Relaxed structures: MoSi2

In MoSi2, one Si atom in 18 was replaced by C or Cd. All runs used one cell of 27 atoms, in which the atoms and the lattice relaxed.

C substituting for Si in MoSi2 (P6222), 1 in 18, relaxed in r2SCAN (VASP):
27
Lattice="0 -7.9456 0 6.8443 -3.9728 -0.0156 -2.2962 3.9728 6.5192" pbc="T T T"
Si 4.592 -9.215 0.013
Mo 2.252 -7.94 0.016
C 0 -6.949 0
Si 4.555 -6.62 -0.011
Mo 0 -3.879 0
Si 2.289 -2.647 -0.005
Si 0 -1.249 0
Mo 1.119 -5.988 2.062
Si 5.745 -3.305 2.106
Si 5.695 -8.568 2.155
Si 3.438 -7.275 2.168
Mo 5.675 -5.938 2.175
Si 3.415 -4.643 2.172
Si 1.167 -3.326 2.16
Mo 3.438 -1.995 2.171
Si 1.126 -0.66 2.185
Si 1.133 -4.643 4.332
Si 3.381 -3.326 4.344
Mo 1.11 -1.995 4.332
Si 3.422 -0.66 4.319
Si -1.147 -0.622 4.349
Si 1.11 0.671 4.336
Mo -1.127 2.008 4.328
Mo 3.429 -5.988 4.442
Si -1.197 -3.305 4.398
Si -0.044 -1.269 6.491
Mo 2.296 0.005 6.487

C substituting for Si in MoSi2 (P6222), 1 in 18, relaxed in PBEsol (Quantum ESPRESSO):
27
Lattice="0 -7.9146 0 6.8203 -3.9573 -0.0188 -2.2912 3.9573 6.5026" pbc="T T T"
Si 4.58 -9.191 0.014
Mo 2.24 -7.906 0.015
C 0 -6.878 0
Si 4.54 -6.596 -0.013
Mo 0 -3.879 0
Si 2.281 -2.639 -0.006
Si 0 -1.247 0
Mo 1.109 -5.966 2.052
Si 5.725 -3.286 2.089
Si 5.675 -8.534 2.153
Si 3.421 -7.245 2.161
Mo 5.656 -5.917 2.164
Si 3.404 -4.626 2.162
Si 1.158 -3.314 2.153
Mo 3.422 -1.988 2.164
Si 1.12 -0.66 2.176
Si 1.125 -4.626 4.322
Si 3.371 -3.314 4.331
Mo 1.107 -1.988 4.32
Si 3.409 -0.66 4.308
Si -1.146 -0.62 4.331
Si 1.108 0.669 4.322
Mo -1.127 1.998 4.319
Mo 3.42 -5.966 4.431
Si -1.196 -3.286 4.395
Si -0.051 -1.276 6.47
Mo 2.289 0.008 6.469

Cd substituting for Si in MoSi2 (P6222), 1 in 18, relaxed in r2SCAN (VASP):
27
Lattice="0 -8.0491 0 6.9837 -4.0245 0.0276 -2.3015 4.0245 6.5525" pbc="T T T"
Cd 0 -6.728 0
Si 4.651 -6.727 0.02
Si 2.321 -5.342 0.028
Mo 4.568 -4.073 0.024
Mo 0 -3.936 0
Si 0 -1.358 0
Si 5.822 -8.728 2.191
Si 3.54 -7.413 2.204
Mo 5.84 -6.042 2.22
Si 3.445 -4.658 2.197
Si 1.198 -3.348 2.196
Mo 3.506 -2.006 2.206
Si 1.139 -0.636 2.168
Mo 1.201 -6.005 2.292
Si 5.817 -3.404 2.251
Mo 3.481 -6.005 4.288
Si -1.135 -3.404 4.329
Si 1.237 -4.658 4.383
Si 3.484 -3.348 4.384
Mo 1.176 -2.006 4.374
Si -1.14 -0.679 4.39
Si 3.543 -0.636 4.412
Si 1.142 0.636 4.376
Mo -1.158 2.007 4.36
Si 2.361 -5.342 6.552
Mo 0.114 -4.073 6.556
Si 0.031 1.322 6.56

Cd substituting for Si in MoSi2 (P6222), 1 in 18, relaxed in PBEsol (Quantum ESPRESSO):
27
Lattice="0 -8.0184 0 6.9563 -4.0092 0.0275 -2.2924 4.0092 6.532" pbc="T T T"
Cd 0 -6.698 0
Si 4.634 -6.7 0.02
Si 2.308 -5.327 0.027
Mo 4.554 -4.056 0.023
Mo 0 -3.923 0
Si 0 -1.344 0
Si 5.8 -8.694 2.185
Si 3.523 -7.382 2.196
Mo 5.817 -6.02 2.212
Si 3.436 -4.644 2.188
Si 5.796 -3.386 2.238
Si 1.191 -3.335 2.189
Mo 3.492 -1.999 2.197
Si 1.139 -0.636 2.165
Mo 1.196 -5.985 2.282
Mo 3.468 -5.985 4.278
Si -1.133 -3.386 4.322
Mo -1.153 1.998 4.347
Si 1.228 -4.644 4.371
Si 3.473 -3.335 4.37
Mo 1.172 -1.999 4.362
Si -1.136 -0.676 4.374
Si 3.524 -0.636 4.395
Si 1.141 0.637 4.364
Si 2.356 -5.327 6.532
Mo 0.11 -4.056 6.536
Si 0.03 1.318 6.539
